Relaxed structures: Ta3Au

In Ta3Au, one Au atom in 8 was replaced by Mn, Fe or Co. All runs used one cell of 32 atoms, in which the atoms and the lattice relaxed.

Mn substituting for Au in Ta3Au (Pm-3n), 1 in 8, relaxed in r2SCAN:
{"group": "Im-3", "cell": {"a": 10.388}, "sites": [["Au", "6b", 0, 0, 0.5], ["Au", "8c", 0.25, 0.25, 0.25], ["Mn", "2a", 0, 0, 0], ["Ta", "24g", 0, 0.1236, 0.2417], ["Ta", "24g", 0, 0.3749, 0.2514]]}

Mn substituting for Au in Ta3Au (Pm-3n), 1 in 8, relaxed in PBEsol:
{"group": "Im-3", "cell": {"a": 10.325}, "sites": [["Au", "6b", 0, 0, 0.5], ["Au", "8c", 0.25, 0.25, 0.25], ["Mn", "2a", 0, 0, 0], ["Ta", "24g", 0, 0.1233, 0.2424], ["Ta", "24g", 0, 0.3748, 0.2513]]}

Mn substituting for Au in Ta3Au (Pm-3n), 1 in 8, relaxed in HSE06:
{"group": "Im-3", "cell": {"a": 10.393}, "sites": [["Au", "6b", 0, 0, 0.5], ["Au", "8c", 0.25, 0.25, 0.25], ["Mn", "2a", 0, 0, 0], ["Ta", "24g", 0, 0.1244, 0.2398], ["Ta", "24g", 0, 0.3753, 0.2524]]}

Mn substituting for Au in Ta3Au (Pm-3n), 1 in 8, relaxed in HSE12s:
{"group": "Im-3", "cell": {"a": 10.392}, "sites": [["Au", "6b", 0, 0, 0.5], ["Au", "8c", 0.25, 0.25, 0.25], ["Mn", "2a", 0, 0, 0], ["Ta", "24g", 0, 0.1247, 0.2397], ["Ta", "24g", 0, 0.3754, 0.2527]]}

Fe substituting for Au in Ta3Au (Pm-3n), 1 in 8, relaxed in r2SCAN:
{"group": "Im-3", "cell": {"a": 10.385}, "sites": [["Au", "6b", 0, 0, 0.5], ["Au", "8c", 0.25, 0.25, 0.25], ["Fe", "2a", 0, 0, 0], ["Ta", "24g", 0, 0.1235, 0.2421], ["Ta", "24g", 0, 0.3747, 0.2508]]}

Fe substituting for Au in Ta3Au (Pm-3n), 1 in 8, relaxed in PBEsol:
{"group": "Im-3", "cell": {"a": 10.322}, "sites": [["Au", "6b", 0, 0, 0.5], ["Au", "8c", 0.25, 0.25, 0.25], ["Fe", "2a", 0, 0, 0], ["Ta", "24g", 0, 0.1232, 0.2426], ["Ta", "24g", 0, 0.3747, 0.2509]]}

Fe substituting for Au in Ta3Au (Pm-3n), 1 in 8, relaxed in HSE06:
{"group": "Im-3", "cell": {"a": 10.39}, "sites": [["Au", "6b", 0, 0, 0.5], ["Au", "8c", 0.25, 0.25, 0.25], ["Fe", "2a", 0, 0, 0], ["Ta", "24g", 0, 0.1238, 0.2406], ["Ta", "24g", 0, 0.3747, 0.2515]]}

Fe substituting for Au in Ta3Au (Pm-3n), 1 in 8, relaxed in HSE12s:
{"group": "Im-3", "cell": {"a": 10.389}, "sites": [["Au", "6b", 0, 0, 0.5], ["Au", "8c", 0.25, 0.25, 0.25], ["Fe", "2a", 0, 0, 0], ["Ta", "24g", 0, 0.1243, 0.2402], ["Ta", "24g", 0, 0.375, 0.2516]]}

Co substituting for Au in Ta3Au (Pm-3n), 1 in 8, relaxed in r2SCAN:
{"group": "Im-3", "cell": {"a": 10.385}, "sites": [["Au", "6b", 0, 0, 0.5], ["Au", "8c", 0.25, 0.25, 0.25], ["Co", "2a", 0, 0, 0], ["Ta", "24g", 0, 0.1237, 0.2423], ["Ta", "24g", 0, 0.3748, 0.2512]]}

Co substituting for Au in Ta3Au (Pm-3n), 1 in 8, relaxed in PBEsol:
{"group": "Im-3", "cell": {"a": 10.321}, "sites": [["Au", "6b", 0, 0, 0.5], ["Au", "8c", 0.25, 0.25, 0.25], ["Co", "2a", 0, 0, 0], ["Ta", "24g", 0, 0.1235, 0.2427], ["Ta", "24g", 0, 0.3747, 0.2511]]}

Co substituting for Au in Ta3Au (Pm-3n), 1 in 8, relaxed in HSE06:
{"group": "Im-3", "cell": {"a": 10.391}, "sites": [["Au", "6b", 0, 0, 0.5], ["Au", "8c", 0.25, 0.25, 0.25], ["Co", "2a", 0, 0, 0], ["Ta", "24g", 0, 0.1238, 0.2416], ["Ta", "24g", 0, 0.3747, 0.2512]]}

Co substituting for Au in Ta3Au (Pm-3n), 1 in 8, relaxed in HSE12s:
{"group": "Im-3", "cell": {"a": 10.389}, "sites": [["Au", "6b", 0, 0, 0.5], ["Au", "8c", 0.25, 0.25, 0.25], ["Co", "2a", 0, 0, 0], ["Ta", "24g", 0, 0.124, 0.2416], ["Ta", "24g", 0, 0.3748, 0.2509]]}
